Relaxed structures: CeIr3B

Biaxial strain was applied to CeIr3B in the (001) plane. Positive strain is tensile. The atoms and the rest of the lattice relaxed, so that the only stress is the imposed one.

CeIr3B (Pm-3m), -0.8% biaxial strain in the (001) plane, spin-polarized, relaxed in PBEsol (VASP):
{"group": "P4/mmm", "cell": {"a": 4.188, "c": 4.251}, "sites": [["B", "1d", 0.5, 0.5, 0.5], ["Ce", "1a", 0, 0, 0], ["Ir", "1c", 0.5, 0.5, 0], ["Ir", "2e", 0, 0.5, 0.5]]}

CeIr3B (Pm-3m), -1.6% biaxial strain in the (001) plane, spin-polarized, relaxed in PBEsol (VASP):
{"group": "P4/mmm", "cell": {"a": 4.154, "c": 4.282}, "sites": [["B", "1d", 0.5, 0.5, 0.5], ["Ce", "1a", 0, 0, 0], ["Ir", "1c", 0.5, 0.5, 0], ["Ir", "2e", 0, 0.5, 0.5]]}

CeIr3B (Pm-3m), -2.4% biaxial strain in the (001) plane, spin-polarized, relaxed in PBEsol (VASP):
{"group": "P4/mmm", "cell": {"a": 4.12, "c": 4.314}, "sites": [["B", "1d", 0.5, 0.5, 0.5], ["Ce", "1a", 0, 0, 0], ["Ir", "1c", 0.5, 0.5, 0], ["Ir", "2e", 0, 0.5, 0.5]]}

CeIr3B (Pm-3m), -2.4% biaxial strain in the (001) plane, other dimensions held, spin-polarized, relaxed in PBEsol (VASP):
{"group": "P4/mmm", "cell": {"a": 4.12, "c": 4.221}, "sites": [["B", "1d", 0.5, 0.5, 0.5], ["Ce", "1a", 0, 0, 0], ["Ir", "1c", 0.5, 0.5, 0], ["Ir", "2e", 0, 0.5, 0.5]]}
